Relaxed structures: Nb4GeC2Sb

Films of Nb4GeC2Sb with (11-20) faces were cut to different thicknesses. Each has the bulk's composition, and bare surfaces. The in-plane lattice was held at the bulk's, and all atoms relaxed.

The (11-20) surface of Nb4GeC2Sb (P-6m2), 4.9 Å film, relaxed in r2SCAN:
24
Lattice="12.6904 0 0 0 5.7529 0 0 0 16.2604" pbc="T T F"
Sb 6.345 1.224 6.081
Ge 0 2.452 6.366
Nb 2.1 0.891 6.63
Nb 10.591 0.891 6.63
Nb 4.091 2.988 6.614
Nb 8.599 2.988 6.614
C 3.046 4.775 6.615
C 9.644 4.775 6.615
Ge 0 0.222 8.13
C 3.104 1.963 8.13
C 9.587 1.963 8.13
Sb 6.345 3.689 8.13
Nb 1.721 3.869 8.13
Nb 10.97 3.869 8.13
Nb 4.379 5.745 8.13
Nb 8.311 5.745 8.13
Nb 2.1 0.891 9.63
Nb 10.591 0.891 9.63
Nb 4.091 2.988 9.647
Nb 8.599 2.988 9.647
C 3.046 4.775 9.646
C 9.644 4.775 9.646
Ge 0 2.452 9.894
Sb 6.345 1.224 10.179

The (11-20) surface of Nb4GeC2Sb (P-6m2), 4.9 Å film, relaxed in PBEsol:
24
Lattice="12.8589 0 0 0 5.6477 0 0 0 16.2604" pbc="T T F"
Sb 6.429 1.176 6.159
Ge 0 2.435 6.422
Nb 2.113 0.882 6.64
Nb 10.746 0.882 6.64
Nb 4.16 2.929 6.634
Nb 8.699 2.929 6.634
C 3.093 4.696 6.626
C 9.766 4.696 6.626
Nb 4.415 0 8.13
Nb 8.444 0 8.13
Ge 0 0.191 8.13
C 3.143 1.916 8.13
C 9.716 1.916 8.13
Sb 6.429 3.63 8.13
Nb 1.783 3.786 8.13
Nb 11.076 3.786 8.13
Nb 2.113 0.882 9.62
Nb 10.746 0.882 9.62
Nb 4.16 2.929 9.626
Nb 8.699 2.929 9.626
C 3.093 4.696 9.635
C 9.766 4.696 9.635
Ge 0 2.435 9.838
Sb 6.429 1.176 10.102

The (11-20) surface of Nb4GeC2Sb (P-6m2), 6.5 Å film, relaxed in r2SCAN:
32
Lattice="12.6904 0 0 0 5.7529 0 0 0 17.8906" pbc="T T F"
Sb 6.345 1.307 6.045
Ge 0 2.489 6.45
Nb 2.089 0.893 6.609
Nb 10.601 0.893 6.609
Nb 4.06 2.953 6.59
Nb 8.631 2.953 6.59
C 3.081 4.791 6.601
C 9.61 4.791 6.601
Ge 0 0.09 7.982
Sb 6.345 3.79 7.979
Nb 1.829 3.846 8.135
Nb 10.862 3.846 8.135
C 3.067 1.911 8.183
C 9.623 1.911 8.183
Nb 4.284 5.739 8.185
Nb 8.407 5.739 8.185
Nb 4.284 2.862 9.706
Nb 8.407 2.862 9.706
C 3.067 4.788 9.707
C 9.623 4.788 9.707
Nb 1.829 0.97 9.756
Nb 10.862 0.97 9.756
Sb 6.345 0.913 9.911
Ge 0 2.966 9.908
Nb 4.06 0.076 11.3
Nb 8.631 0.076 11.3
C 3.081 1.914 11.289
C 9.61 1.914 11.289
Nb 2.089 3.769 11.281
Nb 10.601 3.769 11.281
Ge 0 5.365 11.441
Sb 6.345 4.183 11.846

The (11-20) surface of Nb4GeC2Sb (P-6m2), 6.5 Å film, relaxed in PBEsol:
32
Lattice="12.8589 0 0 0 5.6477 0 0 0 17.8906" pbc="T T F"
Sb 6.429 1.213 6.17
Ge 0 2.47 6.526
Nb 2.102 0.882 6.639
Nb 10.757 0.882 6.639
Nb 4.141 2.888 6.633
Nb 8.718 2.888 6.633
C 3.125 4.699 6.631
C 9.734 4.699 6.631
Ge 0 0.077 7.996
Sb 6.429 3.735 7.996
Nb 4.331 0.006 8.183
Nb 8.528 0.006 8.183
C 3.107 1.886 8.191
C 9.752 1.886 8.191
Nb 1.878 3.776 8.151
Nb 10.981 3.776 8.151
Nb 1.878 0.952 9.739
Nb 10.981 0.952 9.739
Nb 4.331 2.83 9.708
Nb 8.528 2.83 9.708
C 3.107 4.71 9.699
C 9.752 4.71 9.699
Sb 6.429 0.911 9.895
Ge 0 2.901 9.895
Nb 4.141 0.064 11.257
Nb 8.718 0.064 11.257
C 3.125 1.875 11.26
C 9.734 1.875 11.26
Nb 2.102 3.706 11.252
Nb 10.757 3.706 11.252
Ge 0 5.294 11.365
Sb 6.429 4.036 11.721

The (11-20) surface of Nb4GeC2Sb (P-6m2), 8.2 Å film, relaxed in r2SCAN:
40
Lattice="12.6904 0 0 0 5.7529 0 0 0 19.5208" pbc="T T F"
Sb 6.345 1.33 6.002
Ge 0 2.502 6.456
Nb 2.065 0.882 6.605
Nb 10.626 0.882 6.605
Nb 4.049 2.968 6.557
Nb 8.642 2.968 6.557
C 3.062 4.789 6.572
C 9.629 4.789 6.572
Sb 6.345 3.792 7.947
Ge 0 0.08 8.029
C 3.101 1.927 8.148
C 9.589 1.927 8.148
Nb 1.833 3.846 8.145
Nb 10.858 3.846 8.145
Nb 4.259 5.721 8.148
Nb 8.432 5.721 8.148
Nb 1.97 0.958 9.76
Sb 6.345 0.964 9.76
Nb 10.721 0.958 9.76
Ge 0 2.812 9.76
Nb 4.214 2.891 9.76
Nb 8.477 2.891 9.76
C 3.041 4.781 9.76
C 9.65 4.781 9.76
C 3.101 1.927 11.373
C 9.589 1.927 11.373
Nb 1.833 3.846 11.376
Nb 10.858 3.846 11.376
Nb 4.259 5.721 11.373
Nb 8.432 5.721 11.373
Ge 0 0.08 11.492
Sb 6.345 3.792 11.574
Nb 2.065 0.882 12.916
Nb 10.626 0.882 12.916
C 3.062 4.789 12.948
C 9.629 4.789 12.948
Nb 4.049 2.968 12.964
Nb 8.642 2.968 12.964
Ge 0 2.502 13.065
Sb 6.345 1.33 13.519

The (11-20) surface of Nb4GeC2Sb (P-6m2), 8.2 Å film, relaxed in PBEsol:
40
Lattice="12.8589 0 0 0 5.6477 0 0 0 19.5208" pbc="T T F"
Sb 6.429 1.23 6.15
Ge 0 2.489 6.563
Nb 4.13 2.907 6.612
Nb 8.729 2.907 6.612
C 3.102 4.699 6.611
C 9.757 4.699 6.611
Nb 2.079 0.874 6.656
Nb 10.78 0.874 6.656
Sb 6.429 3.738 7.974
Ge 0 0.066 8.055
C 3.144 1.897 8.171
C 9.715 1.897 8.171
Nb 1.882 3.776 8.173
Nb 10.977 3.776 8.173
Nb 4.316 5.627 8.156
Nb 8.543 5.627 8.156
Nb 2.019 0.939 9.76
Sb 6.429 0.942 9.76
Nb 10.84 0.939 9.76
Ge 0 2.75 9.76
Nb 4.27 2.852 9.76
Nb 8.589 2.852 9.76
C 3.101 4.7 9.76
C 9.758 4.7 9.76
C 3.144 1.897 11.349
C 9.715 1.897 11.349
Nb 1.882 3.776 11.348
Nb 10.977 3.776 11.348
Nb 4.316 5.627 11.365
Nb 8.543 5.627 11.365
Ge 0 0.066 11.466
Sb 6.429 3.738 11.547
Nb 2.079 0.874 12.865
Nb 10.78 0.874 12.865
Nb 4.13 2.907 12.909
Nb 8.729 2.907 12.909
C 3.102 4.699 12.91
C 9.757 4.699 12.91
Ge 0 2.489 12.958
Sb 6.429 1.23 13.371
